Relaxed structures: AuAgIn

In AuAgIn, one In atom in 8 was replaced by Mg, Sn or Pb. All runs used one cell of 24 atoms, in which the atoms and the lattice relaxed.

Mg substituting for In in AuAgIn (F-43m), 1 in 8, relaxed in PBEsol (VASP):
{"group": "F-43m", "cell": {"a": 12.728}, "sites": [["Ag", "4a", 0, 0, 0], ["Ag", "4b", 0, 0, 0.5], ["Ag", "24g", 0.0018, 0.25, 0.75], ["Au", "16e", 0.1252, 0.1252, 0.6252], ["Au", "16e", 0.1252, 0.1252, 0.1252], ["In", "4c", 0.25, 0.25, 0.25], ["In", "24f", 0, 0, 0.2495], ["Mg", "4d", 0.25, 0.25, 0.75]]}

Sn substituting for In in AuAgIn (F-43m), 1 in 8, relaxed in PBEsol (VASP):
{"group": "F-43m", "cell": {"a": 12.738}, "sites": [["Ag", "4a", 0, 0, 0], ["Ag", "4b", 0, 0, 0.5], ["Ag", "24g", 0.0016, 0.25, 0.25], ["Au", "16e", 0.1247, 0.1247, 0.1247], ["Au", "16e", 0.1258, 0.1258, 0.6258], ["In", "4c", 0.25, 0.25, 0.25], ["In", "24f", 0, 0, 0.2507], ["Sn", "4d", 0.25, 0.25, 0.75]]}

Pb substituting for In in AuAgIn (F-43m), 1 in 8, relaxed in PBEsol (VASP):
{"group": "F-43m", "cell": {"a": 12.775}, "sites": [["Ag", "4a", 0, 0, 0], ["Ag", "4b", 0, 0, 0.5], ["Ag", "24g", 0.0016, 0.25, 0.25], ["Au", "16e", 0.123, 0.123, 0.623], ["Au", "16e", 0.1249, 0.1249, 0.1249], ["In", "4c", 0.25, 0.25, 0.25], ["In", "24f", 0, 0, 0.249], ["Pb", "4d", 0.25, 0.25, 0.75]]}
